Computed properties of Pb3GeO8 (P2)

Pb3GeO8 was derived from PbO2 (Pbcn) by replacing 25% of the Pb by Ge in an ordered pattern.

The geometry is from r2SCAN (VASP, 520 eV cutoff) under symmetry constraints. Single-point runs followed with the hybrid HSE06 (VASP). Values from PBEsol (VASP) follow a separate relaxation.

Computing times, on virtual CPUs of a shared Intel Xeon server
Method | k-points | One run
r2SCAN (VASP) | 5×4×5 | 3.8 min on 2 CPUs
PBEsol (VASP) | 5×4×5 | 3.4 min on 1 CPU
SCAN (VASP) | 5×4×5 | 5.1 min on 1 CPU
TM (VASP) | 5×4×5 | 2.3 min on 4 CPUs
PBEsol0 (VASP) | 3×2×3 | 3.9 min on 16 CPUs
HSE06 (VASP) | 3×2×3 | 4.8 min on 16 CPUs
One run is the wall time to compute the 12-atom cell from scratch, at fixed geometry with those k-points, plus any analysis of its bands, orbitals and charges, which differs between methods.

Spin-orbit coupling is left out of the properties listed below, though the crystal holds Pb.

The crystal is monoclinic (P2). Its primitive cell in extended XYZ format, in Å:
12
Lattice="4.8582 0 0.1122 0 5.8471 0 0.1214 0 5.3092" pbc="T T T"
O 1.068 0.64 0.228
O 3.879 5.376 4.96
O 1.226 2.217 3.167
O 3.547 3.51 2.267
O 3.814 2.217 4.909
O 1.372 3.51 0.5
O 3.851 0.64 2.539
O 1.161 5.376 3.116
Ge 0.091 0.957 3.982
Pb 0.03 4.902 1.327
Pb 2.459 1.793 1.383
Pb 2.52 3.945 4.038

Band gap (eV): r2SCAN gives 0.00, HSE06 gives 0.63, PBEsol gives 0.00
Formation energy (eV/atom): r2SCAN gives −1.164, PBEsol gives −1.094
Volume per atom (Å³): r2SCAN gives 12.56, PBEsol gives 12.57
Bulk modulus (GPa): r2SCAN gives 154, PBEsol gives 141
Shear modulus (GPa): r2SCAN gives 53, PBEsol gives 46
Debye temperature from elasticity (K): r2SCAN gives 350, PBEsol gives 326

It has no band gap in r2SCAN. The hybrid PBEsol0 in the program VASP disagrees on the band gap, giving 1.27 eV.

At 0 K, PBEsol finds no imaginary vibration at the zone centre. Its r2SCAN energy of mixing from PbO2 and GeO2 in the Pbcn structure is +42 meV/atom.